Trigonal MgCdCu2O4 from first principles

MgCdCu2O4 was modelled from MgCdZn2O4 (P3m1; itself made from CdZn3O4 by substitution) by replacing Zn by Cu.

The geometry is from PBEsol (VASP, 520 eV cutoff) under symmetry constraints. Values from the machine-learned potential SevenNet-0 follow a separate relaxation.

Computing times, on virtual CPUs of a shared server
Method | k-points | One run
PBEsol (VASP) | 13×13×4 | 5.4 min on 2 CPUs
SevenNet-0 | n/a | under 1 s on 1 CPU
One run is the wall time to compute the 8-atom cell from scratch, at fixed geometry with those k-points, plus any analysis of its bands, orbitals and charges, which differs between methods.

The cell's proportions changed by 26% as it relaxed. A machine-learned potential finds that this structure, once disturbed, distorts and gains at least 16 meV per atom. The density of states is a broadened average over interpolated bands, and can be 20% or more from the value at the Fermi level itself. PBEsol often misses the gap of magnetic compounds like this one. The spins were started parallel, and another order may lie lower.

The crystal is trigonal (P3m1). Its primitive cell in POSCAR format:
MgCdCu2O4
1.0
1.7516 0 3.0338
1.7516 0 -3.0338
0 9.0392 0
O Mg Cu Cd
4 1 2 1
Direct
0 0 0.005
0 0 0.5512
0.3333 0.6667 0.3357
0.3333 0.6667 0.7636
0 0 0.7738
0.3333 0.6667 0.0039
0.3333 0.6667 0.5456
0 0 0.261

Formation energy (eV/atom): PBEsol gives −1.140, SevenNet-0 gives −1.102
Spin moment per atom (μB): PBEsol gives 0.05
Volume per atom (Å³): PBEsol gives 12.01, SevenNet-0 gives 12.61
Bulk modulus (GPa): SevenNet-0 gives 116
Density of states at E_F (states/eV per atom): PBEsol gives 0.49

It has no band gap in PBEsol, and the states at the Fermi level are mainly Cu d and O p.

At 0 K, SevenNet-0 finds no imaginary vibration in a supercell of 32 atoms.